Crystal record: MnIrSi (Pnma)

The starting structure is Materials Project mp-21851.

Method
VASP relaxed the atoms and the lattice in PBE, with PBE PAW potentials (Si, Mn_pv, Ir), a 520 eV cutoff, Gaussian smearing of 0.1 eV and 5×7×4 k-points along the computed cell's own vectors. The spins are collinear and spin–orbit coupling is left out, so no moment has an orbital part. An atom's moment is the part within a sphere round it, so the atoms' moments needn't add up to the cell's. In a test, such moments on V to Ni lay typically 0.2 to 0.4 μB from measured ordered moments. In a test, a search of spin orders like the one below ended with antiparallel spins for three in four known antiferromagnets, and with parallel ones for seven in eight ferromagnets.

Computing times, on virtual CPUs of a shared server
Method | k-points | Work | Runs | Total CPU time
PBE (VASP) | 5×7×4 | 1 cell of 12 atoms, relaxed | 6 | 2.5 h
A total includes any relaxation, mostly from another method's geometry, and further runs for band edges, spin states, other properties or references, whose cells and meshes can differ.

The PBE formation energy is against the pure elements, each relaxed by the same method, and has no fitted corrections. In a test on known compounds, such values lay typically 0.05 eV per atom from measured enthalpies, and over 0.18 in one case of ten. It doesn't show whether the crystal is stable against other compounds.

Results
Property | Method and value
Net spin moment of the 12-atom cell | PBE gives 14.10 μB
Formation energy | PBE gives −0.526 eV/atom
Volume | PBE gives 14.07 Å³ per atom

In PBE the state given has parallel spins, and no gap or one of under 0.1 eV. Its spins started with sizes of 4 μB on Mn. The crystal was first relaxed from a start with parallel spins, and two other patterns of signs were then tried at that geometry. The first state is the one given. The nearest other had antiparallel spins that cancel, and lay 44 meV per atom of Mn above it. An order that wasn't tried may lie lower. The relaxation kept the symmetry of the atoms and their starting spins. Any distortions of under 0.02 Å were then averaged out.

Structure
The crystal is orthorhombic, Pnma (No. 62), with a = 6.040 Å, b = 3.859 Å, c = 7.243 Å. These and the sites are of the conventional cell, and the computed one has 12 atoms.

Element | Site | Position | Spin moment in PBE (μB)
Si | 4c | 0.2333, 3/4, 0.3773 | −0.06
Mn | 4c | 0.0312, 1/4, 0.1813 | 3.39
Ir | 4c | 0.1639, 1/4, 0.5635 | 0.14